Relaxed structures: LiFeP

Films of LiFeP with (100) faces were cut to different thicknesses. Each has the bulk's composition, and bare surfaces. The in-plane lattice was held at the bulk's, and all atoms relaxed.

The (100) surface of LiFeP (P4/nmm), 3.7 Å film, relaxed in PBE (Quantum ESPRESSO) (doubtful):
6
Lattice="3.6889 0 0 0 5.8679 0 0 0 14.8456" pbc="T T F"
Li 1.844 2.065 6.487
P 1.844 4.611 6.64
Fe 0 5.701 6.584
P 0 1.257 8.205
Fe 1.844 0.166 8.262
Li 0 3.803 8.359

The (100) surface of LiFeP (P4/nmm), 5.5 Å film, relaxed in PBE (Quantum ESPRESSO) (doubtful):
9
Lattice="3.6889 0 0 0 5.8679 0 0 0 16.6911" pbc="T T F"
P 1.844 4.688 6.472
Li 1.844 2.082 6.55
Fe 0 5.771 6.606
P 0 1.256 8.346
Li 0 3.824 8.346
Fe 1.844 5.853 8.346
Li 1.844 2.082 10.141
Fe 0 5.771 10.085
P 1.844 4.688 10.219

The (100) surface of LiFeP (P4/nmm), 7.4 Å film, relaxed in PBE (Quantum ESPRESSO) (doubtful):
12
Lattice="3.6889 0 0 0 5.8679 0 0 0 18.5367" pbc="T T F"
Li 1.844 2.02 6.524
P 1.844 4.62 6.509
Fe 0 5.697 6.565
P 0 1.188 8.286
Fe 1.844 5.821 8.349
Li 0 3.808 8.388
Li 1.844 2.06 10.149
Fe 0 0.047 10.187
P 1.844 4.68 10.251
Fe 1.844 0.171 11.972
P 0 1.248 12.028
Li 0 3.848 12.013

The (100) surface of LiFeP (P4/nmm), 9.2 Å film, relaxed in PBE (Quantum ESPRESSO) (doubtful):
15
Lattice="3.6889 0 0 0 5.8679 0 0 0 20.3822" pbc="T T F"
Li 1.844 2.077 6.537
P 1.844 4.68 6.493
Fe 0 5.757 6.577
P 0 1.229 8.321
Fe 1.844 5.864 8.341
Li 0 3.837 8.376
Fe 0 0.026 10.191
Li 1.844 2.033 10.191
P 1.844 4.673 10.191
Li 0 3.837 12.007
Fe 1.844 5.864 12.041
P 0 1.229 12.061
Li 1.844 2.077 13.846
Fe 0 5.757 13.806
P 1.844 4.68 13.889
